Relaxed structures: V2W3CN4

One point defect at a time was put into V2W3CN4: C vacancy; N vacancy (site 3 of 4); V-on-W antisite (site 3 of 3). The perfect cell has 40 atoms. Its lattice was held, and the atoms relaxed.

V2W3CN4 (P3m1), relaxed in r2SCAN:
{"group": "P3m1", "cell": {"a": 2.837, "c": 13.817}, "sites": [["C", "1a", 0, 0, 0.799], ["N", "1a", 0, 0, 0.0029], ["N", "1a", 0, 0, 0.1946], ["N", "1a", 0, 0, 0.3995], ["N", "1a", 0, 0, 0.6032], ["V", "1b", "1/3", "2/3", 0.0984], ["V", "1b", "1/3", "2/3", 0.703], ["W", "1b", "1/3", "2/3", 0.2955], ["W", "1b", "1/3", "2/3", 0.5039], ["W", "1b", "1/3", "2/3", 0.8999]]}

V2W3CN4 (P3m1), relaxed in PBEsol:
{"group": "P3m1", "cell": {"a": 2.822, "c": 13.758}, "sites": [["C", "1a", 0, 0, 0.7987], ["N", "1a", 0, 0, 0.003], ["N", "1a", 0, 0, 0.1937], ["N", "1a", 0, 0, 0.3998], ["N", "1a", 0, 0, 0.6045], ["V", "1b", "1/3", "2/3", 0.0983], ["V", "1b", "1/3", "2/3", 0.7024], ["W", "1b", "1/3", "2/3", 0.2956], ["W", "1b", "1/3", "2/3", 0.5041], ["W", "1b", "1/3", "2/3", 0.9]]}

V2W3CN4 (P3m1), relaxed in r2SCAN+SOC:
{"group": "P3m1", "cell": {"a": 2.836, "c": 13.822}, "sites": [["C", "1a", 0, 0, 0.799], ["N", "1a", 0, 0, 0.0029], ["N", "1a", 0, 0, 0.1945], ["N", "1a", 0, 0, 0.3996], ["N", "1a", 0, 0, 0.6033], ["V", "1c", "2/3", "1/3", 0.0983], ["V", "1c", "2/3", "1/3", 0.703], ["W", "1c", "2/3", "1/3", 0.2956], ["W", "1c", "2/3", "1/3", 0.504], ["W", "1c", "2/3", "1/3", 0.8999]]}

A neutral C vacancy in V2W3CN4 (P3m1), 40-atom cell, relaxed in r2SCAN:
{"group": "P3m1", "cell": {"a": 5.674, "c": 13.817}, "sites": [["C", "3d", 0.3321, 0.1661, 0.201], ["N", "1b", "1/3", "2/3", 0.3887], ["N", "1b", "1/3", "2/3", 0.6008], ["N", "1b", "1/3", "2/3", 0.8053], ["N", "1b", "1/3", "2/3", 0.9985], ["N", "3d", 0.3336, 0.1668, 0.9964], ["N", "3d", 0.334, 0.167, 0.8051], ["N", "3d", 0.3346, 0.1673, 0.3981], ["N", "3d", 0.3346, 0.1673, 0.6007], ["V", "1a", 0, 0, 0.2966], ["V", "1a", 0, 0, 0.9012], ["V", "3d", 0.5002, 0.0005, 0.9022], ["V", "3d", 0.5043, 0.0085, 0.2983], ["W", "1a", 0, 0, 0.1004], ["W", "1a", 0, 0, 0.4972], ["W", "1a", 0, 0, 0.704], ["W", "3d", 0.0006, 0.5003, 0.7045], ["W", "3d", 0.0039, 0.5019, 0.4952], ["W", "3d", 0.5002, 0.0004, 0.1004]]}

A neutral C vacancy in V2W3CN4 (P3m1), 40-atom cell, relaxed in PBEsol:
{"group": "P3m1", "cell": {"a": 5.645, "c": 13.758}, "sites": [["C", "3d", 0.3326, 0.1663, 0.2014], ["N", "1b", "1/3", "2/3", 0.3882], ["N", "1b", "1/3", "2/3", 0.6006], ["N", "1b", "1/3", "2/3", 0.8061], ["N", "1b", "1/3", "2/3", 0.9985], ["N", "3d", 0.3341, 0.167, 0.9965], ["N", "3d", 0.3341, 0.167, 0.8061], ["N", "3d", 0.3343, 0.1672, 0.6005], ["N", "3d", 0.3348, 0.1674, 0.3966], ["V", "1a", 0, 0, 0.2975], ["V", "1a", 0, 0, 0.9011], ["V", "3d", 0.5002, 0.0003, 0.902], ["V", "3d", 0.5038, 0.0076, 0.299], ["W", "1a", 0, 0, 0.1002], ["W", "1a", 0, 0, 0.497], ["W", "1a", 0, 0, 0.7041], ["W", "3d", 0.0002, 0.5001, 0.7044], ["W", "3d", 0.0032, 0.5016, 0.4953], ["W", "3d", 0.5001, 0.0002, 0.1]]}

A neutral C vacancy in V2W3CN4 (P3m1), 40-atom cell, relaxed in r2SCAN+SOC:
{"group": "P3m1", "cell": {"a": 5.672, "c": 13.822}, "sites": [["C", "3d", 0.5004, 0.0009, 0.201], ["N", "1a", 0, 0, 0.3889], ["N", "1a", 0, 0, 0.6008], ["N", "1a", 0, 0, 0.8053], ["N", "1a", 0, 0, 0.9983], ["N", "3d", 0.0004, 0.5002, 0.9965], ["N", "3d", 0.0007, 0.5003, 0.8052], ["N", "3d", 0.001, 0.5005, 0.6007], ["N", "3d", 0.0012, 0.5006, 0.3979], ["V", "1c", "2/3", "1/3", 0.2967], ["V", "1c", "2/3", "1/3", 0.9012], ["V", "3d", 0.1668, 0.3336, 0.9022], ["V", "3d", 0.1708, 0.3417, 0.2984], ["W", "1c", "2/3", "1/3", 0.1004], ["W", "1c", "2/3", "1/3", 0.497], ["W", "1c", "2/3", "1/3", 0.704], ["W", "3d", 0.1648, 0.3296, 0.4952], ["W", "3d", 0.1664, 0.3328, 0.7044], ["W", "3d", 0.1667, 0.3335, 0.1003]]}

A neutral N vacancy (site 3 of 4) in V2W3CN4 (P3m1), 40-atom cell, relaxed in r2SCAN:
{"group": "P3m1", "cell": {"a": 5.674, "c": 13.817}, "sites": [["C", "1a", 0, 0, 0.2011], ["C", "3d", 0.0005, 0.5002, 0.2009], ["N", "1a", 0, 0, 0.399], ["N", "1a", 0, 0, 0.8027], ["N", "1a", 0, 0, 0.9965], ["N", "3d", 0.0001, 0.5001, 0.6007], ["N", "3d", 0.0004, 0.5002, 0.9967], ["N", "3d", 0.5017, 0.0034, 0.8051], ["N", "3d", 0.5017, 0.0035, 0.3978], ["V", "1c", "2/3", "1/3", 0.2977], ["V", "1c", "2/3", "1/3", 0.9008], ["V", "3d", 0.1666, 0.3333, 0.2975], ["V", "3d", 0.167, 0.3339, 0.9011], ["W", "1c", "2/3", "1/3", 0.1001], ["W", "1c", "2/3", "1/3", 0.4956], ["W", "1c", "2/3", "1/3", 0.7039], ["W", "3d", 0.1646, 0.3291, 0.4983], ["W", "3d", 0.1647, 0.3294, 0.7025], ["W", "3d", 0.1667, 0.3334, 0.1002]]}

A neutral N vacancy (site 3 of 4) in V2W3CN4 (P3m1), 40-atom cell, relaxed in PBEsol:
{"group": "P3m1", "cell": {"a": 5.645, "c": 13.758}, "sites": [["C", "1a", 0, 0, 0.2015], ["C", "3d", 0.0006, 0.5003, 0.2013], ["N", "1a", 0, 0, 0.3984], ["N", "1a", 0, 0, 0.803], ["N", "1a", 0, 0, 0.9961], ["N", "3d", 0.0006, 0.5003, 0.9964], ["N", "3d", 0.5, 0, 0.6006], ["N", "3d", 0.5014, 0.0028, 0.8056], ["N", "3d", 0.5014, 0.0028, 0.3969], ["V", "1c", "2/3", "1/3", 0.2983], ["V", "1c", "2/3", "1/3", 0.9008], ["V", "3d", 0.1667, 0.3334, 0.2981], ["V", "3d", 0.167, 0.334, 0.901], ["W", "1c", "2/3", "1/3", 0.0999], ["W", "1c", "2/3", "1/3", 0.4957], ["W", "1c", "2/3", "1/3", 0.704], ["W", "3d", 0.1649, 0.3297, 0.498], ["W", "3d", 0.165, 0.3301, 0.7028], ["W", "3d", 0.1667, 0.3334, 0.1]]}

A neutral N vacancy (site 3 of 4) in V2W3CN4 (P3m1), 40-atom cell, relaxed in r2SCAN+SOC:
{"group": "P3m1", "cell": {"a": 5.672, "c": 13.822}, "sites": [["C", "1a", 0, 0, 0.2011], ["C", "3d", 0.0005, 0.5002, 0.2009], ["N", "1a", 0, 0, 0.3989], ["N", "1a", 0, 0, 0.8027], ["N", "1a", 0, 0, 0.9965], ["N", "3d", 0.0002, 0.5001, 0.6007], ["N", "3d", 0.0005, 0.5002, 0.9967], ["N", "3d", 0.5016, 0.0032, 0.8051], ["N", "3d", 0.5016, 0.0033, 0.3978], ["V", "1c", "2/3", "1/3", 0.2977], ["V", "1c", "2/3", "1/3", 0.9008], ["V", "3d", 0.1667, 0.3333, 0.2975], ["V", "3d", 0.167, 0.334, 0.9011], ["W", "1c", "2/3", "1/3", 0.1001], ["W", "1c", "2/3", "1/3", 0.4956], ["W", "1c", "2/3", "1/3", 0.7039], ["W", "3d", 0.1646, 0.3291, 0.4983], ["W", "3d", 0.1647, 0.3295, 0.7025], ["W", "3d", 0.1667, 0.3334, 0.1002]]}

A neutral V-on-W antisite (site 3 of 3) in V2W3CN4 (P3m1), 40-atom cell, relaxed in r2SCAN:
{"group": "P3m1", "cell": {"a": 5.674, "c": 13.817}, "sites": [["C", "1b", "1/3", "2/3", 0.201], ["C", "3d", 0.3332, 0.1666, 0.2011], ["N", "1b", "1/3", "2/3", 0.3987], ["N", "1b", "1/3", "2/3", 0.6023], ["N", "1b", "1/3", "2/3", 0.8034], ["N", "1b", "1/3", "2/3", 0.9963], ["N", "3d", 0.3313, 0.1656, 0.6016], ["N", "3d", 0.3318, 0.1659, 0.8031], ["N", "3d", 0.3329, 0.1665, 0.3986], ["N", "3d", 0.3331, 0.1666, 0.9961], ["V", "1a", 0, 0, 0.2976], ["V", "1a", 0, 0, 0.7046], ["V", "1a", 0, 0, 0.8989], ["V", "3d", 0.5, 0.0001, 0.2973], ["V", "3d", 0.5006, 0.0012, 0.9006], ["W", "1a", 0, 0, 0.0995], ["W", "1a", 0, 0, 0.4991], ["W", "3d", 0.5, 0, 0.0997], ["W", "3d", 0.5001, 0.0002, 0.7042], ["W", "3d", 0.5008, 0.0016, 0.4973]]}

A neutral V-on-W antisite (site 3 of 3) in V2W3CN4 (P3m1), 40-atom cell, relaxed in PBEsol:
{"group": "P3m1", "cell": {"a": 5.645, "c": 13.758}, "sites": [["C", "1b", "1/3", "2/3", 0.2014], ["C", "3d", 0.3332, 0.1666, 0.2014], ["N", "1b", "1/3", "2/3", 0.3973], ["N", "1b", "1/3", "2/3", 0.6019], ["N", "1b", "1/3", "2/3", 0.8044], ["N", "1b", "1/3", "2/3", 0.9961], ["N", "3d", 0.3308, 0.1654, 0.6017], ["N", "3d", 0.3312, 0.1656, 0.8037], ["N", "3d", 0.333, 0.1665, 0.3973], ["N", "3d", 0.3332, 0.1666, 0.9958], ["V", "1a", 0, 0, 0.2983], ["V", "1a", 0, 0, 0.7043], ["V", "1a", 0, 0, 0.8989], ["V", "3d", 0.5, 0, 0.2981], ["V", "3d", 0.5006, 0.0011, 0.9005], ["W", "1a", 0, 0, 0.0994], ["W", "1a", 0, 0, 0.499], ["W", "3d", 0.5, 0, 0.0996], ["W", "3d", 0.5002, 0.0004, 0.7041], ["W", "3d", 0.5007, 0.0014, 0.4972]]}

A neutral V-on-W antisite (site 3 of 3) in V2W3CN4 (P3m1), 40-atom cell, relaxed in r2SCAN+SOC:
{"group": "P3m1", "cell": {"a": 5.672, "c": 13.822}, "sites": [["C", "1b", "1/3", "2/3", 0.201], ["C", "3d", 0.3332, 0.1666, 0.201], ["N", "1b", "1/3", "2/3", 0.3985], ["N", "1b", "1/3", "2/3", 0.6022], ["N", "1b", "1/3", "2/3", 0.8036], ["N", "1b", "1/3", "2/3", 0.9963], ["N", "3d", 0.3311, 0.1656, 0.6017], ["N", "3d", 0.3317, 0.1658, 0.8032], ["N", "3d", 0.333, 0.1665, 0.3984], ["N", "3d", 0.3332, 0.1666, 0.9961], ["V", "1a", 0, 0, 0.2976], ["V", "1a", 0, 0, 0.7047], ["V", "1a", 0, 0, 0.8989], ["V", "3d", 0, 0.5, 0.2973], ["V", "3d", 0.5006, 0.0012, 0.9006], ["W", "1a", 0, 0, 0.0995], ["W", "1a", 0, 0, 0.4991], ["W", "3d", 0.5, 0, 0.0997], ["W", "3d", 0.5002, 0.0004, 0.7042], ["W", "3d", 0.5008, 0.0015, 0.4973]]}
